Relaxed structures: Pd7Ni2Sn2Sb

Hydrostatic pressure was applied to Pd7Ni2Sn2Sb. The atoms and the lattice relaxed at each pressure.

Pd7Ni2Sn2Sb (P-3m1), unstable to distortion according to a learned potential, relaxed in r2SCAN (VASP):
{"group": "P-3m1", "cell": {"a": 4.436, "c": 10.914}, "sites": [["Ni", "2c", 0, 0, 0.253], ["Pd", "1a", 0, 0, 0], ["Pd", "2d", "1/3", "2/3", 0.4229], ["Pd", "2d", "1/3", "2/3", 0.6786], ["Pd", "2d", "1/3", "2/3", 0.9234], ["Sb", "1b", 0, 0, 0.5], ["Sn", "2d", "1/3", "2/3", 0.1744]]}

Pd7Ni2Sn2Sb (P-3m1), at 4 GPa, relaxed in r2SCAN (VASP):
{"group": "P-3m1", "cell": {"a": 4.403, "c": 10.831}, "sites": [["Ni", "2c", 0, 0, 0.2526], ["Pd", "1a", 0, 0, 0], ["Pd", "2d", "1/3", "2/3", 0.4227], ["Pd", "2d", "1/3", "2/3", 0.678], ["Pd", "2d", "1/3", "2/3", 0.923], ["Sb", "1b", 0, 0, 0.5], ["Sn", "2d", "1/3", "2/3", 0.1743]]}

Pd7Ni2Sn2Sb (P-3m1), at 4 GPa, relaxed in PBEsol (VASP):
{"group": "P-3m1", "cell": {"a": 4.373, "c": 10.75}, "sites": [["Ni", "2c", 0, 0, 0.2524], ["Pd", "1a", 0, 0, 0], ["Pd", "2d", "1/3", "2/3", 0.4225], ["Pd", "2d", "1/3", "2/3", 0.6773], ["Pd", "2d", "1/3", "2/3", 0.9227], ["Sb", "1b", 0, 0, 0.5], ["Sn", "2d", "1/3", "2/3", 0.1739]]}

Pd7Ni2Sn2Sb (P-3m1), at 8 GPa, relaxed in r2SCAN (VASP):
{"group": "P-3m1", "cell": {"a": 4.374, "c": 10.757}, "sites": [["Ni", "2c", 0, 0, 0.2524], ["Pd", "1a", 0, 0, 0], ["Pd", "2d", "1/3", "2/3", 0.4225], ["Pd", "2d", "1/3", "2/3", 0.6776], ["Pd", "2d", "1/3", "2/3", 0.9227], ["Sb", "1b", 0, 0, 0.5], ["Sn", "2d", "1/3", "2/3", 0.1742]]}

Pd7Ni2Sn2Sb (P-3m1), at 8 GPa, relaxed in PBEsol (VASP):
{"group": "P-3m1", "cell": {"a": 4.345, "c": 10.681}, "sites": [["Ni", "2c", 0, 0, 0.2521], ["Pd", "1a", 0, 0, 0], ["Pd", "2d", "1/3", "2/3", 0.4224], ["Pd", "2d", "1/3", "2/3", 0.677], ["Pd", "2d", "1/3", "2/3", 0.9225], ["Sb", "1b", 0, 0, 0.5], ["Sn", "2d", "1/3", "2/3", 0.1738]]}

Pd7Ni2Sn2Sb (P-3m1), at 12 GPa, relaxed in r2SCAN (VASP):
{"group": "P-3m1", "cell": {"a": 4.348, "c": 10.69}, "sites": [["Ni", "2c", 0, 0, 0.2522], ["Pd", "1a", 0, 0, 0], ["Pd", "2d", "1/3", "2/3", 0.4224], ["Pd", "2d", "1/3", "2/3", 0.6773], ["Pd", "2d", "1/3", "2/3", 0.9224], ["Sb", "1b", 0, 0, 0.5], ["Sn", "2d", "1/3", "2/3", 0.1741]]}

Pd7Ni2Sn2Sb (P-3m1), at 12 GPa, relaxed in PBEsol (VASP):
{"group": "P-3m1", "cell": {"a": 4.32, "c": 10.618}, "sites": [["Ni", "2c", 0, 0, 0.2519], ["Pd", "1a", 0, 0, 0], ["Pd", "2d", "1/3", "2/3", 0.4222], ["Pd", "2d", "1/3", "2/3", 0.6768], ["Pd", "2d", "1/3", "2/3", 0.9223], ["Sb", "1b", 0, 0, 0.5], ["Sn", "2d", "1/3", "2/3", 0.1738]]}
